Crystal record: Re2CrMoO12 (I4/mmm)

This crystal was built from WMoO6 (P4/mmm; itself made from WO3 by substitution) by replacing W by Re, then replacing 50% of the Mo by Cr in an ordered pattern.

How was it computed?
We optimised the atoms and lattice with plane-wave PBEsol, keeping the symmetry. For comparison we relaxed it with the machine-learned potential PET-OMAD-S.

Computing times, on virtual CPUs of a shared Intel Xeon (Granite Rapids) server
Method | k-points | One run
PBEsol | 6×6×6 | 80 s on 1 CPU
r2SCAN | 6×6×6 | 3.2 min on 2 CPUs
PET-OMAD-S | n/a | under 1 s on 1 CPU
One run is the wall time to compute the 16-atom cell from scratch, at fixed geometry with those k-points, plus any analysis of its bands, orbitals and charges, which differs between methods.

The density of states is a broadened average over interpolated bands, and can be 20% or more from the value at the Fermi level itself. The properties listed below are for a state with no moment on Cr.

What does the calculation predict?
Formation energy (eV/atom): PBEsol gives −1.707
Volume per atom (Å³): PBEsol gives 12.84, PET-OMAD-S gives 12.86
Bulk modulus (GPa): PBEsol gives 231, PET-OMAD-S gives 223
Density of states within 0.4 eV of E_F (states/eV per atom): PBEsol gives 0.24
Shear modulus (GPa): PBEsol gives 116, PET-OMAD-S gives 124
Debye temperature from elasticity (K): PBEsol gives 638, PET-OMAD-S gives 657

It has no band gap in PBEsol, and the states at the Fermi level are mainly O p and Cr d.

What is known of its stability?
At 0 K, PBEsol finds it unstable, with imaginary vibration at the zone centre (down to 263i cm⁻¹).

Where are the atoms?
The crystal is tetragonal, I4/mmm (No. 139), with a = 5.251 Å, c = 14.900 Å. Its sites are O 8f (1/4, 1/4, 1/4), 4e (0, 0, 0.1250), 4e (0, 0, 0.3715), 8h (0.243, 0.243, 0); Cr 2a (0, 0, 0); Mo 2b (0, 0, 1/2); Re 4e (0, 0, 0.2463).